Crystal record: CuScCr2Se6 (R3)

This crystal was derived from CuAlCr2Te6 (R3; itself made from GeCrTe3 by substitution) by replacing Te by Se, then replacing Al by Sc.

We optimised the atoms and lattice with plane-wave PBEsol in Quantum ESPRESSO, keeping the symmetry. For comparison we relaxed it with the machine-learned potential SevenNet-0.

Computing times, on virtual CPUs of a shared server
Method | k-points | One run
PBEsol (Quantum ESPRESSO) | 6×6×6 | 3.7 min on 16 CPUs
HSE06 (VASP) | 3×3×3 | not given
SevenNet-0 | n/a | under 1 s on 1 CPU
One run is the wall time to compute the 10-atom cell from scratch, at fixed geometry with those k-points, plus any analysis of its bands, orbitals and charges, which differs between methods.

The density of states is a broadened average over interpolated bands, and can be 20% or more from the value at the Fermi level itself. Bulk CuScCr2Se6 was computed with parallel spins. At its relaxed geometry under PBEsol, one antiparallel start ends about 80 meV per magnetic atom higher, and no other order was tried.

data_CuScCr2Se6
_symmetry_space_group_name_H-M 'R3'
_symmetry_Int_Tables_number 146
_cell_length_a 6.145
_cell_length_b 6.145
_cell_length_c 17.631
_cell_angle_alpha 90
_cell_angle_beta 90
_cell_angle_gamma 120
loop_
_atom_site_label
_atom_site_fract_x
_atom_site_fract_y
_atom_site_fract_z
Sc1 0 0 0.0181
Cr1 0 0 0.3505
Cr2 0 0 0.6806
Cu1 0 0 0.858
Se1 0.0223 0.3298 0.264
Se2 0.0001 0.6453 0.1003

Property | PBEsol | SevenNet-0
Formation energy (eV/atom) | −0.682 | −0.705
Spin moment per atom (μB) | 0.46 | n/a
Volume per atom (Å³) | 19.22 | 20.95
Density of states at E_F (states/eV per atom) | 0.44 | n/a

It has no band gap in PBEsol, and the states at the Fermi level are mainly Se p and Cr d.

At 0 K, SevenNet-0 finds almost no stiffness against one strain.